Cu2NiAl (Fm-3m)

Cu2NiAl was modelled from Cu2NiSn (Fm-3m; itself made from Cu3Sn by substitution) by replacing Sn by Al.

How was it computed?
PBEsol: plane-wave DFT (GPAW), gave the structure
SevenNet-l3i5: machine-learned potential, relaxed for itself
r2SCAN+rVV10: meta-GGA DFT (our DFT code), relaxed for itself
optB88-vdW: plane-wave DFT (VASP), relaxed for itself

Computing times, on virtual CPUs of a shared Intel Xeon (Granite Rapids) server
Method | k-points | One run
PBEsol (GPAW) | 10×10×10 | 78 s on 1 CPU
optB88-vdW (VASP) | 10×10×10 | not given
r2SCAN+rVV10 (our DFT code) | 10×10×10 | not given
SevenNet-l3i5 | n/a | under 1 s on 1 CPU
One run is the wall time to compute the 4-atom cell from scratch, at fixed geometry with those k-points, plus any analysis of its bands, orbitals and charges, which differs between methods.

A machine-learned potential finds that this structure, once disturbed, distorts and gains at least 58 meV per atom. The density of states is a broadened average over interpolated bands, and can be 20% or more from the value at the Fermi level itself. The properties listed below are for a state with no moment on Ni. The Fermi velocity is from interpolated bands, which at times puts it 10 to 20% too low.

Where are the atoms?
The crystal is cubic (Fm-3m). Its primitive cell in fractional coordinates:
a, b, c = 4.045, 4.045, 4.045 Å; α, β, γ = 60°, 60°, 60°
Ni 0.5 0.5 0.5
Cu 0.75 0.75 0.75
Cu 0.25 0.25 0.25
Al 0 0 0

What does the calculation predict?
Property | PBEsol | SevenNet-l3i5 | r2SCAN+rVV10 | optB88-vdW
Formation energy (eV/atom) | −0.225 | −0.218 | −0.213 | −0.215
Volume per atom (Å³) | 11.70 | 12.01 | 11.58 | 12.09
Density of states at E_F (states/eV per atom) | 0.41 | n/a | 0.39 | 0.41
Highest phonon at Γ (cm⁻¹) | n/a | 300 | 321 | n/a
Mean Fermi velocity (10⁵ m/s) | 7.9 | n/a | 8.2 | 8.0

It has no band gap in PBEsol.

What is known of its stability?
At 0 K, PBEsol in our DFT code finds almost no stiffness against one strain, though local-orbital PBEsol in the program SIESTA finds no imaginary vibration at the zone centre.